Crystal record: KAlSbH (R3m)

KAlSbH was derived from RbAlSbH (R3m) by replacing Rb by K.

The geometry is from r2SCAN (VASP, 520 eV cutoff) under symmetry constraints. Single-point runs followed with the hybrid HSE06 (VASP).

Computing times, on virtual CPUs of a shared Intel Xeon server
Method | k-points | One run
r2SCAN (VASP) | 8×8×8 | not given
r2SCAN+D3(BJ) (GPAW) | 8×8×8 | 6.1 min on 2 CPUs
B1WC (VASP) | 4×4×4 | not given
HSE06 (VASP) | 4×4×4 | not given
RPA@r2SCAN (VASP) | n/a | not given
One run is the wall time to compute the 4-atom cell from scratch, at fixed geometry with those k-points, plus any analysis of its bands, orbitals and charges, which differs between methods. The RPA's time for a cell covers about twenty starts of its program, on the primitive cell and several k-meshes, which count as one run.

Spin-orbit coupling is left out of the gap, though the crystal holds Sb. A mobility here is the drift mobility that phonons alone allow, with no impurities, defects or alloy disorder; a Hall mobility can be 0.6 to 2 times that. It is from the Boltzmann equation at the r2SCAN geometry, with bands fitted to a separate HSE06 run and spin–orbit coupling added. The phonons and couplings are PBEsol's, as the program for them takes no meta-GGA. The phonons are adjusted to match the speeds of sound and zone-centre vibrations of r2SCAN (VASP), and PBEsol's permittivity is lowered by a rule tuned to measured ones. In tests with r2SCAN the mobility was 0.7 to 1.2 times the highest measured one for the purest crystals (Si, Ge, GaAs and InP). Across 33 crystals this ratio was typically 1.3, as it was with PBEsol, and between 0.8 and 5 in four cases out of five. A change of under about 10% can be numerical.

The crystal is trigonal (R3m). Its primitive cell in POSCAR format:
KAlSbH
1.0
2.1807 3.777 0
-2.1807 3.777 0
0 -2.518 6.3564
H Al K Sb
1 1 1 1
Direct
0.605 0.605 0.8151
0.5182 0.5182 0.5547
0.9991 0.9991 0.9974
0.8031 0.8031 0.4093

Property | Method and value
Band gap (eV) | r2SCAN gives 2.04, HSE06 gives 2.39
Formation energy (eV/atom) | r2SCAN gives −0.448
Volume per atom (Å³) | r2SCAN gives 26.18
Electron mobility at 300 K (mean over directions), in cm²/(V s) | r2SCAN gives 51.5

In r2SCAN the gap is indirect; the valence edge is mainly Sb p.

At 0 K, r2SCAN finds no imaginary vibration at the zone centre. The RPA's numerical error is about 5 meV per atom in a crystal with a clear gap and 15 in one without, or at times three times that, so it doesn't resolve smaller differences. In RPA@r2SCAN (VASP), at the r2SCAN geometry, this crystal's formation energy from the elements is −0.462 eV/atom.